Crystal record: V2CoMg (F-43m)

This crystal was derived from Mn2CoZn (F-43m) by replacing Zn by Mg, then replacing Mn by V.

PBEsol: plane-wave DFT (VASP), gave the structure
PET-OMat-S: machine-learned potential, relaxed for itself
r2SCAN: meta-GGA DFT (Quantum ESPRESSO), at the PBEsol geometry
LDA: plane-wave DFT (Quantum ESPRESSO), at the PBEsol geometry

Computing times, on virtual CPUs of a shared Intel Xeon server
Method | k-points | One run
PBEsol (VASP) | 10×10×10 | not given
LDA (Quantum ESPRESSO) | 10×10×10 | 2.9 min on 2 CPUs
r2SCAN (Quantum ESPRESSO) | 10×10×10 | 13 min on 12 CPUs
RPA@PBEsol (VASP) | n/a | not given
PET-OMat-S | n/a | under 1 s on 1 CPU
PBEsol+DMFT (w2dynamics) | 18×18×18 | not given
One run is the wall time to compute the 4-atom cell from scratch, at fixed geometry with those k-points, plus any analysis of its bands, orbitals and charges, which differs between methods. The RPA's time for a cell covers about twenty starts of its program, on the primitive cell and several k-meshes, which count as one run. DMFT's k-points and times are for primitive cells, which can have fewer atoms, and one run covers its bands and all the iterations of its loop.

The density of states is a broadened average over interpolated bands, and can be 20% or more from the value at the Fermi level itself. Bulk V2CoMg was computed with one antiparallel order, which can lower its symmetry. At its relaxed geometry under PBEsol, the parallel order ends within 15 meV per magnetic atom, so the true order is left open.

Property | Method and value
Formation energy (eV/atom) | PBEsol gives 0.259, PET-OMat-S gives 0.250
Spin moment per atom (μB) | PBEsol gives 0.73, r2SCAN gives 0.75, LDA gives 0.66
Volume per atom (Å³) | PBEsol gives 13.32, PET-OMat-S gives 13.77
Bulk modulus (GPa) | PET-OMat-S gives 127
Density of states at E_F (states/eV per atom) | PBEsol gives 0.52, r2SCAN gives 0.21, LDA gives 0.78
Shear modulus (GPa) | PET-OMat-S gives 43

It has no band gap in PBEsol, and the states at the Fermi level are mainly V d and Co d. The hybrid HSE06 in the program VASP has no result, as it failed a test of convergence. Dynamical mean-field theory (PBEsol+DMFT in w2dynamics; U = 7.3 eV and J = 0.88 eV on Co d; U = 4.9 eV and J = 0.64 eV on V d) describes the paramagnet at 600 K. Such results depend on U and J. The paramagnet is a bad metal, in which d electrons of V scatter too strongly to form quasiparticles, so it has no mass enhancement. It has unscreened d moments of up to 2.4 μB.

At 0 K, BEEF-vdW in the program VASP finds no imaginary vibration at the zone centre. In PBEsol it is unstable against its elements. The RPA's numerical error is about 5 meV per atom in a crystal with a clear gap and 15 in one without (40 in a magnetic metal), or at times three times that, so it doesn't resolve smaller differences. Its formation energies count from magnetic elements whose own energies can be 0.1 to 0.2 eV per atom off. In RPA@PBEsol (VASP), at the PBEsol geometry and so with some strain energy, this crystal's formation energy from the elements is 0.249 eV/atom.

The crystal is cubic (F-43m). Its primitive cell in extended XYZ format, in Å:
4
Lattice="0 2.9869 2.9869 2.9869 0 2.9869 2.9869 2.9869 0" pbc="T T T"
V 0 0 0
V 4.48 4.48 4.48
Co 2.987 2.987 2.987
Mg 1.493 1.493 1.493